Relaxed structures: Sr4Au4BiSb3

In Sr4Au4BiSb3, every Sr atom was replaced by Ca or Ba. Each began in the structure of Sr4Au4BiSb3, and the atoms and the lattice relaxed within its symmetry.

Sr4Au4BiSb3 (P-43m), relaxed in SG4 (VASP):
{"group": "P-43m", "cell": {"a": 6.956}, "sites": [["Au", "4e", 0.2534, 0.2534, 0.2534], ["Bi", "1a", 0, 0, 0], ["Sb", "3c", 0, 0.5, 0.5], ["Sr", "1b", 0.5, 0.5, 0.5], ["Sr", "3d", 0, 0, 0.5]]}

Sr4Au4BiSb3 (P-43m), relaxed in r2SCAN+SOC (our DFT code):
{"group": "P-43m", "cell": {"a": 7.034}, "sites": [["Au", "4e", 0.2541, 0.2541, 0.2541], ["Bi", "1a", 0, 0, 0], ["Sb", "3c", 0, 0.5, 0.5], ["Sr", "1b", 0.5, 0.5, 0.5], ["Sr", "3d", 0, 0, 0.5]]}

Sr4Au4BiSb3 (P-43m), relaxed in LDA (SIESTA):
{"group": "P-43m", "cell": {"a": 6.919}, "sites": [["Au", "4e", 0.2531, 0.2531, 0.2531], ["Bi", "1a", 0, 0, 0], ["Sb", "3c", 0, 0.5, 0.5], ["Sr", "1b", 0.5, 0.5, 0.5], ["Sr", "3d", 0, 0, 0.5]]}

Ca4Au4BiSb3 (P-43m), relaxed in PBEsol (our DFT code):
{"group": "P-43m", "cell": {"a": 6.738}, "sites": [["Au", "4e", 0.2541, 0.2541, 0.2541], ["Bi", "1a", 0, 0, 0], ["Ca", "1b", 0.5, 0.5, 0.5], ["Ca", "3d", 0, 0, 0.5], ["Sb", "3c", 0, 0.5, 0.5]]}

Ca4Au4BiSb3 (P-43m), relaxed in r2SCAN+SOC (our DFT code):
{"group": "P-43m", "cell": {"a": 6.789}, "sites": [["Au", "4e", 0.2547, 0.2547, 0.2547], ["Bi", "1a", 0, 0, 0], ["Ca", "1b", 0.5, 0.5, 0.5], ["Ca", "3d", 0, 0, 0.5], ["Sb", "3c", 0, 0.5, 0.5]]}

Ca4Au4BiSb3 (P-43m), relaxed in HSE06 (our DFT code):
{"group": "P-43m", "cell": {"a": 6.804}, "sites": [["Au", "4e", 0.2539, 0.2539, 0.2539], ["Bi", "1a", 0, 0, 0], ["Ca", "1b", 0.5, 0.5, 0.5], ["Ca", "3d", 0, 0, 0.5], ["Sb", "3c", 0, 0.5, 0.5]]}

Ba4Au4BiSb3 (P-43m), unstable to distortion according to a learned potential, relaxed in PBEsol (our DFT code):
{"group": "P-43m", "cell": {"a": 7.205}, "sites": [["Au", "4e", 0.2527, 0.2527, 0.2527], ["Ba", "1b", 0.5, 0.5, 0.5], ["Ba", "3d", 0, 0, 0.5], ["Bi", "1a", 0, 0, 0], ["Sb", "3c", 0, 0.5, 0.5]]}

Ba4Au4BiSb3 (P-43m), unstable to distortion according to a learned potential, relaxed in SG4 (VASP):
{"group": "P-43m", "cell": {"a": 7.185}, "sites": [["Au", "4e", 0.253, 0.253, 0.253], ["Ba", "1b", 0.5, 0.5, 0.5], ["Ba", "3d", 0, 0, 0.5], ["Bi", "1a", 0, 0, 0], ["Sb", "3c", 0, 0.5, 0.5]]}

Ba4Au4BiSb3 (P-43m), unstable to distortion according to a learned potential, relaxed in r2SCAN+SOC (our DFT code):
{"group": "P-43m", "cell": {"a": 7.312}, "sites": [["Au", "4e", 0.254, 0.254, 0.254], ["Ba", "1b", 0.5, 0.5, 0.5], ["Ba", "3d", 0, 0, 0.5], ["Bi", "1a", 0, 0, 0], ["Sb", "3c", 0, 0.5, 0.5]]}

Ba4Au4BiSb3 (P-43m), unstable to distortion according to a learned potential, relaxed in HSE06 (our DFT code):
{"group": "P-43m", "cell": {"a": 7.301}, "sites": [["Au", "4e", 0.2524, 0.2524, 0.2524], ["Ba", "1b", 0.5, 0.5, 0.5], ["Ba", "3d", 0, 0, 0.5], ["Bi", "1a", 0, 0, 0], ["Sb", "3c", 0, 0.5, 0.5]]}

Ba4Au4BiSb3 (P-43m), unstable to distortion according to a learned potential, relaxed in LDA (SIESTA):
{"group": "P-43m", "cell": {"a": 7.166}, "sites": [["Au", "4e", 0.2524, 0.2524, 0.2524], ["Ba", "1b", 0.5, 0.5, 0.5], ["Ba", "3d", 0, 0, 0.5], ["Bi", "1a", 0, 0, 0], ["Sb", "3c", 0, 0.5, 0.5]]}

Ca4Au4BiSb3 (P-43m), held on the lattice of Sr4Au4BiSb3, relaxed in r2SCAN (our DFT code):
{"group": "P-43m", "cell": {"a": 7.044}, "sites": [["Au", "4e", 0.2538, 0.2538, 0.2538], ["Bi", "1a", 0, 0, 0], ["Ca", "1b", 0.5, 0.5, 0.5], ["Ca", "3d", 0, 0, 0.5], ["Sb", "3c", 0, 0.5, 0.5]]}

Ca4Au4BiSb3 (P-43m), held on the lattice of Sr4Au4BiSb3, relaxed in PBEsol (our DFT code):
{"group": "P-43m", "cell": {"a": 6.961}, "sites": [["Au", "4e", 0.2539, 0.2539, 0.2539], ["Bi", "1a", 0, 0, 0], ["Ca", "1b", 0.5, 0.5, 0.5], ["Ca", "3d", 0, 0, 0.5], ["Sb", "3c", 0, 0.5, 0.5]]}

Ca4Au4BiSb3 (P-43m), held on the lattice of Sr4Au4BiSb3, relaxed in r2SCAN+SOC (our DFT code):
{"group": "P-43m", "cell": {"a": 7.034}, "sites": [["Au", "4e", 0.2549, 0.2549, 0.2549], ["Bi", "1a", 0, 0, 0], ["Ca", "1b", 0.5, 0.5, 0.5], ["Ca", "3d", 0, 0, 0.5], ["Sb", "3c", 0, 0.5, 0.5]]}

Ca4Au4BiSb3 (P-43m), held on the lattice of Sr4Au4BiSb3, relaxed in HSE06 (our DFT code):
{"group": "P-43m", "cell": {"a": 7.036}, "sites": [["Au", "4e", 0.2538, 0.2538, 0.2538], ["Bi", "1a", 0, 0, 0], ["Ca", "1b", 0.5, 0.5, 0.5], ["Ca", "3d", 0, 0, 0.5], ["Sb", "3c", 0, 0.5, 0.5]]}
